Relaxed structures: MgIn2GeN4

In MgIn2GeN4, one Mg atom in 4 was replaced by Zn or Sb. All runs used one cell of 32 atoms, in which the atoms and the lattice relaxed.

Zn substituting for Mg in MgIn2GeN4 (I-42m), 1 in 4, relaxed in r2SCAN:
{"group": "I-4m2", "cell": {"a": 6.819, "c": 18.642}, "sites": [["Ge", "4e", 0, 0, 0.2504], ["Ge", "4f", 0, 0.5, 0.0009], ["In", "16j", 0.2491, 0.2493, 0.1248], ["Mg", "2b", 0, 0, 0.5], ["Mg", "2c", 0, 0.5, 0.25], ["Mg", "2d", 0, 0.5, 0.75], ["N", "8i", 0, 0.2294, 0.1947], ["N", "8i", 0, 0.23, 0.6942], ["N", "8i", 0, 0.2691, 0.9452], ["N", "8i", 0, 0.2701, 0.4443], ["Zn", "2a", 0, 0, 0]]}

Zn substituting for Mg in MgIn2GeN4 (I-42m), 1 in 4, relaxed in PBEsol:
{"group": "I-4m2", "cell": {"a": 6.816, "c": 18.601}, "sites": [["Ge", "4e", 0, 0, 0.2505], ["Ge", "4f", 0, 0.5, 0.0009], ["In", "16j", 0.249, 0.2492, 0.1248], ["Mg", "2b", 0, 0, 0.5], ["Mg", "2c", 0, 0.5, 0.25], ["Mg", "2d", 0, 0.5, 0.75], ["N", "8i", 0, 0.2298, 0.1946], ["N", "8i", 0, 0.2306, 0.6939], ["N", "8i", 0, 0.2677, 0.9453], ["N", "8i", 0, 0.2696, 0.4441], ["Zn", "2a", 0, 0, 0]]}

Zn substituting for Mg in MgIn2GeN4 (I-42m), 1 in 4, relaxed in HSE06:
{"group": "I-4m2", "cell": {"a": 6.809, "c": 18.592}, "sites": [["Ge", "4e", 0, 0, 0.2503], ["Ge", "4f", 0, 0.5, 0.0007], ["In", "16j", 0.2492, 0.2495, 0.1249], ["Mg", "2b", 0, 0, 0.5], ["Mg", "2c", 0, 0.5, 0.25], ["Mg", "2d", 0, 0.5, 0.75], ["N", "8i", 0, 0.2289, 0.1944], ["N", "8i", 0, 0.2294, 0.6939], ["N", "8i", 0, 0.27, 0.9446], ["N", "8i", 0, 0.2707, 0.444], ["Zn", "2a", 0, 0, 0]]}

Sb substituting for Mg in MgIn2GeN4 (I-42m), 1 in 4, relaxed in r2SCAN:
32
Lattice="-4.9177 -4.9177 0.0026 -4.9156 4.9156 0 0.0014 -4.9142 -9.2833" pbc="T T T"
Mg -4.927 -4.909 -9.271
Sb -0.016 -4.913 -9.27
Ge -2.467 -2.449 -9.233
N -6.259 -6.24 -8.225
N -3.595 -3.576 -8.229
N -8.434 -3.5 -8.167
N -6.359 -1.425 -8.148
In -4.942 -7.351 -6.907
In -7.37 -4.923 -6.907
In -2.491 -4.898 -6.906
In -4.916 -2.473 -6.906
N -3.811 -6.032 -5.635
N -6.05 -3.792 -5.635
N -1.141 -3.781 -5.649
N -3.799 -1.123 -5.649
Ge -4.931 -4.913 -4.617
Mg -7.387 -2.453 -4.629
Mg -2.471 -2.452 -4.631
Ge -4.928 0.006 -4.643
N -3.801 -3.782 -3.613
N -6.048 -1.114 -3.626
N -1.142 -1.123 -3.613
N -3.808 1.126 -3.624
In -4.916 -2.433 -2.353
In -7.367 0.018 -2.353
In -2.488 -0.006 -2.352
In -4.94 2.446 -2.352
N -6.346 -3.491 -1.099
N -8.425 -1.412 -1.099
N -3.597 -1.326 -1.033
N -6.26 1.336 -1.033
Ge -2.474 -2.456 -0.028

Sb substituting for Mg in MgIn2GeN4 (I-42m), 1 in 4, relaxed in PBEsol:
32
Lattice="-4.9116 -4.9116 0 -4.9129 4.9129 0 0.0007 -4.9122 -9.2687" pbc="T T T"
Mg -4.925 -4.907 -9.258
Sb -0.013 -4.907 -9.26
Ge -2.469 -2.451 -9.218
N -6.252 -6.234 -8.214
N -3.598 -3.58 -8.214
N -8.428 -3.496 -8.143
N -6.336 -1.404 -8.143
In -4.939 -7.342 -6.896
In -7.36 -4.921 -6.896
In -2.49 -4.892 -6.896
In -4.911 -2.472 -6.896
N -3.803 -6.029 -5.63
N -6.047 -3.785 -5.63
N -1.144 -3.776 -5.643
N -3.795 -1.125 -5.643
Ge -4.925 -4.907 -4.61
Mg -7.381 -2.45 -4.624
Mg -2.469 -2.451 -4.624
Ge -4.926 0.006 -4.637
N -3.794 -3.776 -3.604
N -6.047 -1.116 -3.617
N -1.144 -1.126 -3.603
N -3.804 1.127 -3.617
In -4.911 -2.429 -2.351
In -7.361 0.02 -2.351
In -2.491 -0.009 -2.351
In -4.941 2.44 -2.351
N -6.336 -3.495 -1.104
N -8.427 -1.405 -1.104
N -3.598 -1.322 -1.032
N -6.253 1.333 -1.032
Ge -2.469 -2.451 -0.03
